Relaxed structures: Ca2CdZnSe4

The Zn and Cd atoms of Ca2CdZnSe4 were arranged in different patterns on the sites that they share. All patterns used one cell of 16 atoms with 4 of these sites, and the atoms and the lattice relaxed.

Ca2CdZnSe4 (Fmm2), relaxed in r2SCAN (VASP):
{"group": "Fmm2", "cell": {"a": 8.734, "b": 8.74, "c": 12.685}, "sites": [["Ca", "8b", 0.25, 0.25, 0.25], ["Cd", "4a", 0, 0, 0.9999], ["Se", "8c", 0, 0.2358, 0.6101], ["Se", "8d", 0.2356, 0, 0.3898], ["Zn", "4a", 0, 0, 0.5001]]}

Ca2CdZnSe4 (Fmm2), relaxed in PBEsol (VASP):
{"group": "Fmm2", "cell": {"a": 8.65, "b": 8.652, "c": 12.63}, "sites": [["Ca", "8b", 0.25, 0.25, 0.25], ["Cd", "4a", 0, 0, 0], ["Se", "8c", 0, 0.2361, 0.6101], ["Se", "8d", 0.2361, 0, 0.3899], ["Zn", "4a", 0, 0, 0.5]]}

Ca2CdZnSe4 (Pmm2), relaxed in r2SCAN (VASP):
{"group": "Pmm2", "cell": {"a": 4.349, "b": 8.755, "c": 6.362}, "sites": [["Ca", "2h", 0.5, 0.2415, 0.5008], ["Cd", "1b", 0, 0.5, 0.003], ["Se", "1c", 0.5, 0, 0.796], ["Se", "1d", 0.5, 0.5, 0.7606], ["Se", "2g", 0, 0.2358, 0.2195], ["Zn", "1a", 0, 0, 0.9999]]}

Ca2CdZnSe4 (Pmm2), relaxed in PBEsol (VASP):
{"group": "Pmm2", "cell": {"a": 4.307, "b": 8.668, "c": 6.332}, "sites": [["Ca", "2h", 0.5, 0.2418, 0.5007], ["Cd", "1b", 0, 0.5, 0.0035], ["Se", "1c", 0.5, 0, 0.7956], ["Se", "1d", 0.5, 0.5, 0.7614], ["Se", "2g", 0, 0.236, 0.2194], ["Zn", "1a", 0, 0, 0.9994]]}

Ca2CdZnSe4 (Amm2), relaxed in PBEsol (VASP):
{"group": "Amm2", "cell": {"a": 4.312, "b": 8.658, "c": 12.665}, "sites": [["Ca", "4e", 0.5, 0.2483, 0.75], ["Cd", "2a", 0, 0, 0.9965], ["Se", "2b", 0.5, 0, 0.1155], ["Se", "2b", 0.5, 0, 0.6055], ["Se", "4d", 0, 0.2355, 0.3902], ["Zn", "2a", 0, 0, 0.502]]}

Ca2CdZnSe4 (Amm2), relaxed in BEEF-vdW (VASP):
{"group": "Amm2", "cell": {"a": 4.44, "b": 8.909, "c": 12.794}, "sites": [["Ca", "4e", 0.5, 0.2492, 0.75], ["Cd", "2a", 0, 0, 0.9967], ["Se", "2b", 0.5, 0, 0.1169], ["Se", "2b", 0.5, 0, 0.6081], ["Se", "4d", 0, 0.2357, 0.3882], ["Zn", "2a", 0, 0, 0.5019]]}
